Relaxed structures: LiPd2Sn

In LiPd2Sn, every Pd atom was replaced by Rh or Ag. Each began in the structure of LiPd2Sn, and the atoms and the lattice relaxed within its symmetry.

LiPd2Sn (Fm-3m), relaxed in PBEsol (VASP):
{"group": "Fm-3m", "cell": {"a": 6.253}, "sites": [["Li", "4b", 0, 0, 0.5], ["Pd", "8c", 0.25, 0.25, 0.25], ["Sn", "4a", 0, 0, 0]]}

LiPd2Sn (Fm-3m), relaxed in RPBE (Quantum ESPRESSO):
{"group": "Fm-3m", "cell": {"a": 6.411}, "sites": [["Li", "4b", 0, 0, 0.5], ["Pd", "8c", 0.25, 0.25, 0.25], ["Sn", "4a", 0, 0, 0]]}

LiRh2Sn (Fm-3m), relaxed in PBEsol (VASP):
{"group": "Fm-3m", "cell": {"a": 6.117}, "sites": [["Li", "4b", 0, 0, 0.5], ["Rh", "8c", 0.25, 0.25, 0.25], ["Sn", "4a", 0, 0, 0]]}

LiRh2Sn (Fm-3m), relaxed in RPBE (Quantum ESPRESSO):
{"group": "Fm-3m", "cell": {"a": 6.245}, "sites": [["Li", "4b", 0, 0, 0.5], ["Rh", "8c", 0.25, 0.25, 0.25], ["Sn", "4a", 0, 0, 0]]}

LiAg2Sn (Fm-3m), relaxed in PBEsol (VASP):
{"group": "Fm-3m", "cell": {"a": 6.548}, "sites": [["Ag", "8c", 0.25, 0.25, 0.25], ["Li", "4b", 0, 0, 0.5], ["Sn", "4a", 0, 0, 0]]}

LiAg2Sn (Fm-3m), relaxed in RPBE (Quantum ESPRESSO):
{"group": "Fm-3m", "cell": {"a": 6.742}, "sites": [["Ag", "8c", 0.25, 0.25, 0.25], ["Li", "4b", 0, 0, 0.5], ["Sn", "4a", 0, 0, 0]]}

LiAg2Sn (Fm-3m), held on the lattice of LiPd2Sn, relaxed in PBEsol (VASP):
{"group": "Fm-3m", "cell": {"a": 6.253}, "sites": [["Ag", "8c", 0.25, 0.25, 0.25], ["Li", "4b", 0, 0, 0.5], ["Sn", "4a", 0, 0, 0]]}

LiAg2Sn (Fm-3m), held on the lattice of LiPd2Sn, relaxed in RPBE (Quantum ESPRESSO):
{"group": "Fm-3m", "cell": {"a": 6.41}, "sites": [["Ag", "8c", 0.25, 0.25, 0.25], ["Li", "4b", 0, 0, 0.5], ["Sn", "4a", 0, 0, 0]]}
